Crystal record: FeCo3Pt3 (R3m)

FeCo3Pt3 was derived from FeCo3Ni3 (R3m; itself made from Ni by substitution) by replacing Ni by Pt.

Method
VASP relaxed the cell in PBEsol, with PBE PAW potentials (Fe, Co, Pt), a 450 eV cutoff, Gaussian smearing of 0.1 eV. A copy was also relaxed with the machine-learned potential MACE-MPA-0.

Computing times, on virtual CPUs of a shared Intel Xeon server
Method | k-points | One run
PBEsol (VASP) | 17×17×17 | not given
MACE-MPA-0 | n/a | under 1 s on 1 CPU
PBEsol+DMFT (w2dynamics) | 14×14×14 | 33 min on 16 CPUs
One run is the wall time to compute the 7-atom cell from scratch, at fixed geometry with those k-points, plus any analysis of its bands, orbitals and charges, which differs between methods. DMFT's k-points and times are for primitive cells, which can have fewer atoms, and one run covers its bands and all the iterations of its loop.

The density of states is a broadened average over interpolated bands, and can be 20% or more from the value at the Fermi level itself. The spins were started parallel, and another order may lie lower.

Structure
The crystal is trigonal (R3m). Its primitive cell in extended XYZ format, in Å:
7
Lattice="1.3299 2.3034 0 -1.3299 2.3034 0 0 -1.5356 14.6858" pbc="T T T"
Fe 0 0 6.42
Co 0 0 12.555
Co 0 3.071 8.281
Co 0 3.071 2.115
Pt 0 3.071 14.68
Pt 0 1.536 10.439
Pt 0 1.536 4.254

Properties
Formation energy (eV/atom): PBEsol gives 0.000, MACE-MPA-0 gives −0.027
Spin moment per atom (μB): PBEsol gives 1.26
Volume per atom (Å³): PBEsol gives 12.85, MACE-MPA-0 gives 13.51
Bulk modulus (GPa): MACE-MPA-0 gives 214
Density of states at E_F (states/eV per atom): PBEsol gives 1.10

It has no band gap in PBEsol, and the states at the Fermi level are mainly Co d and Pt d. Dynamical mean-field theory (PBEsol+DMFT in w2dynamics; U = 7.3 eV and J = 0.88 eV on Co d; U = 6.6 eV and J = 0.82 eV on Fe d) describes the paramagnet at 600 K. Such results depend on U and J. The paramagnet is a metal whose carriers scatter off the localised d electrons of Fe, so no mass enhancement is given. It has unscreened d moments of up to 2.3 μB.

Stability
At 0 K, MACE-MPA-0 finds no imaginary vibration at the zone centre.